Crystal record: WPd5Te (P4/mmm)

This crystal was modelled from CrPd5Te (P4/mmm) by replacing Cr by W.

VASP relaxed the cell in r2SCAN, with PBE PAW potentials (Pd, Te, W_sv), a 500 eV cutoff, Gaussian smearing of 0.1 eV. A copy was also relaxed with PBEsol (VASP) and the machine-learned potential MACE-MPA-0.

Computing times, on virtual CPUs of a shared Intel Xeon server
Method | k-points | One run
r2SCAN (VASP) | 6×6×6 | not given
r2SCAN (GPAW) | 6×6×6 | 18 min on 8 CPUs
PBEsol (VASP) | 6×6×6 | not given
TM (VASP) | 6×6×6 | not given
HSEsol (VASP) | 3×3×3 | not given
HSE06 (VASP) | 3×3×3 | not given
MACE-MPA-0 | n/a | under 1 s on 1 CPU
One run is the wall time to compute the 14-atom cell from scratch, at fixed geometry with those k-points, plus any analysis of its bands, orbitals and charges, which differs between methods.

The density of states is a broadened average over interpolated bands, and can be 20% or more from the value at the Fermi level itself.

Formation energy (eV/atom): r2SCAN gives −0.040, PBEsol gives −0.084, MACE-MPA-0 gives −0.097
Volume per atom (Å³): r2SCAN gives 17.36, PBEsol gives 16.88, MACE-MPA-0 gives 17.34
Bulk modulus (GPa): MACE-MPA-0 gives 128
Density of states within 0.4 eV of E_F (states/eV per atom): r2SCAN gives 0.80, PBEsol gives 0.80

It has no band gap in r2SCAN, and the states at the Fermi level are mainly Pd d and W d.

At 0 K, MACE-MPA-0 finds no imaginary vibration in a supercell of 56 atoms.

The crystal is tetragonal, P4/mmm (No. 123), with a = 3.906 Å, c = 7.964 Å. Its sites are W 1a (0, 0, 0); Pd 1c (1/2, 1/2, 0), 4i (0, 1/2, 0.241); Te 1d (1/2, 1/2, 1/2).